AgAuCu2Sn8 (I4/mmm)

This crystal was built from AuCuSn4 (P4/mmm) by replacing 50% of the Au by Ni in an ordered pattern, then replacing Ni by Ag.

The geometry is from r2SCAN (500 eV cutoff) under symmetry constraints. Values from PBEsol and the machine-learned potential SevenNet-l3i5 follow a separate relaxation.

Computing times, on virtual CPUs of a shared AMD EPYC server
Method | k-points | One run
r2SCAN | 6×6×6 | 2 min on 1 CPU
PBEsol | 6×6×6 | 62 s on 1 CPU
HSE06 | 6×6×6 | 2.6 min on 16 CPUs
SevenNet-l3i5 | n/a | under 1 s on 1 CPU
One run is the wall time to compute the 12-atom cell from scratch, at fixed geometry with those k-points, plus any analysis of its bands, orbitals and charges, which differs between methods.

The density of states is a broadened average over interpolated bands, and can be 20% or more from the value at the Fermi level itself.

Formation energy (eV/atom): r2SCAN gives 0.073, PBEsol gives −0.040, SevenNet-l3i5 gives −0.016
Volume per atom (Å³): r2SCAN gives 23.84, PBEsol gives 23.35, SevenNet-l3i5 gives 24.61
Bulk modulus (GPa): PBEsol gives 72, SevenNet-l3i5 gives 59
Density of states within 0.4 eV of E_F (states/eV per atom): r2SCAN gives 0.42, PBEsol gives 0.44
Highest phonon at Γ (cm⁻¹): r2SCAN gives 147, PBEsol gives 151, SevenNet-l3i5 gives 121

It has no band gap in r2SCAN, and the states at the Fermi level are mainly Sn p and Sn s. It has none in HSE06 either.

At 0 K, r2SCAN finds no imaginary vibration at the zone centre. In r2SCAN it is unstable against its elements.

data_AgAuCu2Sn8
_symmetry_space_group_name_H-M 'I4/mmm'
_symmetry_Int_Tables_number 139
_cell_length_a 6.562
_cell_length_b 6.562
_cell_length_c 13.29
_cell_angle_alpha 90
_cell_angle_beta 90
_cell_angle_gamma 90
loop_
_atom_site_label
_atom_site_fract_x
_atom_site_fract_y
_atom_site_fract_z
Cu1 0 0.5 0.25
Sn1 0.2492 0.2492 0.1312
Ag1 0 0 0.5
Au1 0 0 0